Relaxed structures: AlBNSb

Films of AlBNSb with (11-20) faces were cut to different thicknesses. Each has the bulk's composition, and bare surfaces. Indices refer to the conventional cell of the ordered crystal (P3m1). The in-plane lattice was held at the bulk's, and all atoms relaxed.

The (11-20) surface of AlBNSb (P3m1), 3.4 Å film, relaxed in r2SCAN (VASP):
8
Lattice="5.7637 0 0 0 5.909 0 0 0 14.7021" pbc="T T F"
Sb 3.502 4.678 5.969
Al 0.122 4.678 6.959
N 1.06 0.246 7.351
B 2.463 0.246 7.351
N 1.06 3.201 7.351
B 2.463 3.201 7.351
Al 0.122 1.723 7.743
Sb 3.502 1.724 8.734

The (11-20) surface of AlBNSb (P3m1), 3.4 Å film, relaxed in PBEsol (GPAW):
8
Lattice="5.7497 0 0 0 5.8905 0 0 0 14.7021" pbc="T T F"
Sb 3.48 4.664 5.975
Al 0.108 4.663 6.943
N 1.069 3.19 7.349
B 2.473 3.191 7.35
N 1.069 0.245 7.353
B 2.473 0.245 7.352
Al 0.108 1.718 7.759
Sb 3.48 1.719 8.728

The (11-20) surface of AlBNSb (P3m1), 5.1 Å film, relaxed in r2SCAN (VASP):
12
Lattice="5.7637 0 0 0 5.909 0 0 0 16.4042" pbc="T T F"
Sb 3.361 5.042 6.065
B 2.39 3.115 6.719
N 0.992 3.048 6.769
Al 0.232 4.733 6.767
Al 0.497 1.901 8.202
Sb 3.581 1.868 8.202
B 2.489 5.76 8.202
N 0.924 5.866 8.202
N 0.992 3.048 9.635
Al 0.232 4.733 9.637
B 2.39 3.115 9.685
Sb 3.361 5.042 10.339

The (11-20) surface of AlBNSb (P3m1), 5.1 Å film, relaxed in PBEsol (GPAW):
12
Lattice="5.7497 0 0 0 5.8905 0 0 0 16.4042" pbc="T T F"
Sb 3.341 5.034 6.09
B 2.396 3.11 6.733
N 0.995 3.032 6.755
Al 0.216 4.721 6.764
Al 0.495 1.894 8.202
Sb 3.574 1.859 8.202
B 2.486 5.73 8.202
N 0.938 5.849 8.202
N 0.995 3.032 9.649
Al 0.216 4.721 9.64
B 2.396 3.11 9.671
Sb 3.341 5.034 10.315

The (11-20) surface of AlBNSb (P3m1), 6.8 Å film, relaxed in r2SCAN (VASP):
16
Lattice="5.7637 0 0 0 5.909 0 0 0 18.1064" pbc="T T F"
Sb 3.341 5.038 5.895
B 2.389 3.226 6.822
Al 0.08 4.72 6.894
N 0.99 3.118 6.974
B 2.496 5.781 8.014
Sb 3.557 1.884 8.227
N 0.927 5.869 8.162
Al 0.514 1.878 8.281
Al 0.514 4.832 9.825
N 0.927 2.915 9.944
Sb 3.557 4.838 9.879
B 2.496 2.827 10.093
N 0.99 0.164 11.133
Al 0.08 1.765 11.212
B 2.389 0.272 11.284
Sb 3.341 2.084 12.212

The (11-20) surface of AlBNSb (P3m1), 6.8 Å film, relaxed in PBEsol (GPAW):
16
Lattice="5.7497 0 0 0 5.8905 0 0 0 18.1064" pbc="T T F"
Sb 3.315 5.03 5.911
B 2.399 3.226 6.844
Al 0.054 4.705 6.897
N 0.997 3.106 6.969
B 2.494 5.754 8.013
Sb 3.55 1.875 8.24
N 0.941 5.851 8.161
Al 0.51 1.87 8.289
Al 0.51 4.815 9.817
N 0.941 2.906 9.946
Sb 3.55 4.82 9.867
B 2.494 2.809 10.093
N 0.997 0.161 11.137
Al 0.054 1.759 11.21
B 2.399 0.281 11.262
Sb 3.315 2.084 12.195
